Relaxed structures: TiTaSi4

The amount of Nb in TiTaSi4 was varied, by putting it in place of one Ta atom in cells of 36 and 24 atoms. In each cell the atoms and the lattice relaxed.

Nb substituting for Ta in TiTaSi4 (F222), 16.7% Nb, relaxed in PBE (VASP):
{"group": "C222", "cell": {"a": 8.617, "b": 14.467, "c": 8.333}, "sites": [["Nb", "2c", 0, 0.5, 0.5], ["Si", "4i", 0, 0, 0.3389], ["Si", "4j", 0, 0.5, 0.1612], ["Si", "4k", 0.25, 0.25, 0.595], ["Si", "4k", 0.25, 0.25, 0.9046], ["Si", "8l", 0.0001, 0.3335, 0.6611], ["Si", "8l", 0.0002, 0.1668, 0.1612], ["Si", "8l", 0.2498, 0.4169, 0.405], ["Si", "8l", 0.25, 0.4166, 0.0955], ["Ta", "2a", 0, 0, 0], ["Ta", "4g", 0, 0.3333, 0], ["Ta", "4h", 0, 0.1666, 0.5], ["Ti", "4k", 0.25, 0.25, 0.2502], ["Ti", "8l", 0.2497, 0.0834, 0.7505]]}

Nb substituting for Ta in TiTaSi4 (F222), 25% Nb, relaxed in PBE (VASP):
{"group": "I222", "cell": {"a": 8.337, "b": 8.628, "c": 9.63}, "sites": [["Nb", "2d", 0, 0.5, 0], ["Si", "4e", 0.1609, 0, 0], ["Si", "4f", 0.1609, 0, 0.5], ["Si", "8k", 0.0955, 0.2502, 0.8754], ["Si", "8k", 0.0958, 0.25, 0.3749], ["Si", "8k", 0.161, 0.4998, 0.2498], ["Ta", "2b", 0, 0.5, 0.5], ["Ta", "4i", 0, 0, 0.2499], ["Ti", "8k", 0.2495, 0.2504, 0.6252]]}
